Mg2V3FeO8 (C2/m)

The starting structure is that of Zn2Cr3FeO8 (R-3m), with Cr replaced by V, and Zn replaced by Mg.

VASP relaxed the atoms and the lattice in PBE+U, with PBE PAW potentials (O, Mg, V_pv, Fe_pv), a 520 eV cutoff, Gaussian smearing of 0.05 eV, U = 3.25 eV on V d, U = 5.3 eV on Fe d and 5×5×5 k-points along the computed cell's own vectors. r2SCAN was run once at that geometry, with no U, from the same starting spins. The spins are collinear and spin–orbit coupling is left out, so no moment has an orbital part. An atom's moment is the part within a sphere round it, so the atoms' moments needn't add up to the cell's. In a test, such moments on V to Ni lay typically 0.2 to 0.4 μB from measured ordered moments. In a test, a search of spin orders like the one below ended with antiparallel spins for three in four known antiferromagnets, and with parallel ones for seven in eight ferromagnets.

Computing times, on virtual CPUs of a shared Intel Xeon server
Method | k-points | Work | Runs | Total CPU time
PBE+U (VASP) | 5×5×5 | 1 cell of 14 atoms, relaxed | 9 | 2.7 h
r2SCAN (VASP) | 5×5×5 | 1 cell of 14 atoms, fixed geometry | 1 | 42 min
A total includes any relaxation, mostly from another method's geometry, and further runs for band edges, spin states, other properties or references, whose cells and meshes can differ.

The relaxed crystal lies within 0.1 Å of the higher symmetry R-3m. In a test of crystals so near a higher symmetry, about one in twenty had stopped over 1 meV per atom short of its minimum. The PBE+U formation energy is against the pure elements, each relaxed by the same method but with no U on V or Fe. It includes the fitted corrections of Wang et al. (2021) that the Materials Project uses: −0.687 eV for each O, −1.700 eV for each V and −2.256 eV for each Fe. In a test on known compounds, such values lay typically 0.05 eV per atom from measured enthalpies, and over 0.18 in one case of ten. It doesn't show whether the crystal is stable against other compounds.

The crystal is monoclinic, C2/m (No. 12), with a = 10.486 Å, b = 6.028 Å, c = 6.041 Å, β = 125.0°. These and the sites are of the conventional cell, and the computed one has 14 atoms.

Element | Site | Position | Spin moment in PBE+U (μB) | Spin moment in r2SCAN (μB)
O | 4i | 0.7419, 0, 0.2218 | 0.00 | 0.03
O | 8j | 0.4914, 0.2298, 0.2419 | 0.09 | 0.09
O | 4i | 0.2600, 0, 0.2403 | 0.09 | 0.11
Mg | 4i | 0.1248, 0, 0.3756 | 0.00 | 0.00
V | 4e | 1/4, 1/4, 0 | −1.86 | −1.73
V | 2b | 0, 1/2, 0 | 1.86 | 1.77
Fe | 2d | 0, 1/2, 1/2 | 4.28 | 4.05

Net spin moment of the 14-atom cell: PBE+U gives 3.00 μB, r2SCAN gives 3.00 μB
Formation energy: PBE+U gives −2.577 eV/atom
Volume: PBE+U gives 11.17 Å³ per atom

In PBE+U the state given has antiparallel spins that don't cancel, and a gap at the computed k-points. Its spins started with sizes of 3 μB on V and 5 μB on Fe. The crystal was first relaxed from a start with parallel spins, and two other patterns of signs were then tried at that geometry. The lower lay 29 meV per atom of Fe or V below the first state, so it was relaxed in its turn and is the one given. The first had parallel spins, with a net moment of 11.00 μB for this cell. An order that wasn't tried may lie lower. The relaxation kept the symmetry of the atoms and their starting spins. Any distortions of under 0.02 Å were then averaged out. The crystal started in the space group R-3m and ended in C2/m. That change may belong to this one state at 0 K, and need not be seen in a sample.